Crystal record: CeMnO3 (Pm-3m)

CeMnO3 was derived from LaCrO3 (Pm-3m) by replacing La by Ce, then replacing Cr by Mn.

Method
We optimised the atoms and lattice with plane-wave PBEsol in GPAW, keeping the symmetry. For comparison we relaxed it with PBEsol+U (VASP; U = 3.5 eV on Cr d, U = 4.5 eV on Mn d, U = 5.3 eV on Fe d, U = 4.5 eV on Ce f) and the machine-learned potential MACE-MPA-0.

Computing times, on virtual CPUs of a shared server
Method | k-points | One run
PBEsol (GPAW) | 10×10×10 | 76 s on 8 CPUs
PBEsol+U (VASP) | 10×10×10 | not given
r2SCAN (VASP) | 10×10×10 | not given
MACE-MPA-0 | n/a | under 1 s on 1 CPU
One run is the wall time to compute the 5-atom cell from scratch, at fixed geometry with those k-points, plus any analysis of its bands, orbitals and charges, which differs between methods.

A machine-learned potential finds that this structure, once disturbed, distorts and gains at least 258 meV per atom. The density of states is a broadened average over interpolated bands, and can be 20% or more from the value at the Fermi level itself. PBEsol often misses the gap of magnetic compounds like this one. The formation energy's elemental references include antiferromagnetic fcc Mn. Bulk CeMnO3 was computed with parallel spins. At its relaxed geometry under PBEsol, one antiparallel start ends about 170 meV per magnetic atom higher, and no other order was tried.

Structure
{"space_group": "Pm-3m (No. 221)", "abc_angstrom": [3.803, 3.803, 3.803], "angles": [90, 90, 90], "sites": [["O", "3d", 0, 0, 0.5], ["Mn", "1a", 0, 0, 0], ["Ce", "1b", 0.5, 0.5, 0.5]]}

Properties
Formation energy (eV/atom): PBEsol gives −2.464
Spin moment per atom (μB): PBEsol gives 0.75, PBEsol+U gives 1.00
Volume per atom (Å³): PBEsol gives 11.00, MACE-MPA-0 gives 12.03
Bulk modulus (GPa): MACE-MPA-0 gives 183
Density of states at E_F (states/eV per atom): PBEsol gives 1.70, PBEsol+U gives 1.26

It has no band gap in PBEsol, and the states at the Fermi level are mainly Ce f.

Stability
At 0 K, MACE-MPA-0 finds it unstable, with imaginary vibration at the zone centre (down to 80i cm⁻¹).